Computed properties of BaNaNiF6 (C2)

This crystal was built from BaAgNiF6 (C2) by replacing Ag by Cu, then replacing Cu by Na.

Method
VASP relaxed the cell in PBEsol, with PBE PAW potentials (F, Na_pv, Ni, Ba_sv_GW), a 520 eV cutoff, Gaussian smearing of 0.1 eV. That geometry also served for the hybrid HSE06 (VASP).

Computing times, on virtual CPUs of a shared Intel Xeon server
Method | k-points | One run
PBEsol (VASP) | 7×7×6 | 3 min on 8 CPUs
HSE06 (VASP) | 4×4×3 | 25 min on 16 CPUs
One run is the wall time to compute the 9-atom cell from scratch, at fixed geometry with those k-points, plus any analysis of its bands, orbitals and charges, which differs between methods.

The spins were started parallel, and another order may lie lower.

Structure
{"space_group": "C2 (No. 5)", "abc_angstrom": [5.428, 9.688, 5.327], "angles": [90, 90.7, 90], "sites": [["F", "4c", 0.1314, 0.1887, 0.7898], ["F", "4c", 0.1448, 0.4687, 0.7894], ["F", "4c", 0.2763, 0.3335, 0.1914], ["Ni", "2a", 0, 0.3309, 0], ["Na", "2a", 0, 0.0024, 0], ["Ba", "2b", 0, 0.6626, 0.5]]}

Properties
Band gap (eV): PBEsol gives 0.12, HSE06 gives 2.80
Formation energy (eV/atom): PBEsol gives −2.641
Spin moment per atom (μB): PBEsol gives 0.11, HSE06 gives 0.11
Volume per atom (Å³): PBEsol gives 15.56

The PBEsol gap is so narrow that the bands may be crossed or inverted. PBEsol+DMFT in the program w2dynamics has no result, as its moments came out too far above those with which the cell was relaxed.

Stability
The machine-learned potential MACE-MPA-0 relaxes the crystal into a higher symmetry, or very nearly so.